Relaxed structures: Eu2PBr

A uniaxial stress strained Eu2PBr along [11-20]. Positive strain is tensile. The atoms and the rest of the lattice relaxed, so that the only stress is the imposed one.

Eu2PBr (R-3m), spin-polarized, relaxed in PBEsol (VASP):
{"group": "R-3m", "cell": {"a": 4.195, "c": 20.898}, "sites": [["Br", "3b", 0, 0, 0.5], ["Eu", "6c", 0, 0, 0.2605], ["P", "3a", 0, 0, 0]]}

Eu2PBr (R-3m), -1% uniaxial strain along [11-20], spin-polarized, relaxed in PBEsol (VASP):
{"group": "C2/m", "cell": {"a": 7.28, "b": 4.153, "c": 7.39, "beta": 108.9}, "sites": [["Br", "2d", 0, 0.5, 0.5], ["Eu", "4i", 0.2395, 0.5, 0.2184], ["P", "2a", 0, 0, 0]]}

Eu2PBr (R-3m), +1% uniaxial strain along [11-20], spin-polarized, relaxed in PBEsol (VASP):
{"group": "C2/m", "cell": {"a": 7.251, "b": 4.237, "c": 7.358, "beta": 109.44}, "sites": [["Br", "2d", 0, 0.5, 0.5], ["Eu", "4i", 0.2394, 0.5, 0.2184], ["P", "2a", 0, 0, 0]]}

Eu2PBr (R-3m), +2% uniaxial strain along [11-20], spin-polarized, relaxed in PBEsol (VASP):
{"group": "C2/m", "cell": {"a": 7.239, "b": 4.279, "c": 7.347, "beta": 109.67}, "sites": [["Br", "2d", 0, 0.5, 0.5], ["Eu", "4i", 0.2392, 0.5, 0.2183], ["P", "2a", 0, 0, 0]]}

Eu2PBr (R-3m), +2% uniaxial strain along [11-20], other dimensions held, spin-polarized, relaxed in PBEsol (VASP):
{"group": "C2/m", "cell": {"a": 7.266, "b": 4.279, "c": 7.375, "beta": 109.17}, "sites": [["Br", "2d", 0, 0.5, 0.5], ["Eu", "4i", 0.2379, 0.5, 0.2172], ["P", "2a", 0, 0, 0]]}
